Computed properties of Ta2SiGe3 (C222)

Ta2SiGe3 was derived from Ti2SiGe3 (C222; itself made from TiGe2 by substitution) by replacing Ti by Ta.

We optimised the atoms and lattice with plane-wave PBEsol in GPAW, keeping the symmetry. For comparison we relaxed it with the machine-learned potential PET-OMAD-S and SCAN (VASP).

Computing times, on virtual CPUs of a shared server
Method | k-points | One run
PBEsol (GPAW) | 8×8×4 | 2.4 min on 8 CPUs
SCAN (VASP) | 8×8×4 | not given
PET-OMAD-S | n/a | under 1 s on 1 CPU
One run is the wall time to compute the 12-atom cell from scratch, at fixed geometry with those k-points, plus any analysis of its bands, orbitals and charges, which differs between methods.

The density of states is a broadened average over interpolated bands, and can be 20% or more from the value at the Fermi level itself.

The crystal is orthorhombic, C222 (No. 21), with a = 4.910 Å, b = 8.645 Å, c = 8.804 Å. Its sites are Si 4g (0, 0.153, 0); Ta 2b (0, 1/2, 0), 4k (1/4, 1/4, 0.245), 2d (0, 0, 1/2); Ge 4h (0, 0.342, 1/2), 8l (0.246, 0.093, 0.753).

At 0 K, PET-OMAD-S finds no imaginary vibration in a supercell of 48 atoms.

Method | Formation energy (eV/atom) | Volume per atom (Å³) | Bulk modulus (GPa) | Density of states within 0.4 eV of E_F (states/eV per atom)
PBEsol | −0.332 | 15.57 | n/a | 0.36
PET-OMAD-S | −0.367 | 15.44 | 165 | n/a
SCAN | −0.218 | 15.53 | n/a | 0.33

It has no band gap in PBEsol, and the states at the Fermi level are mainly Ta d.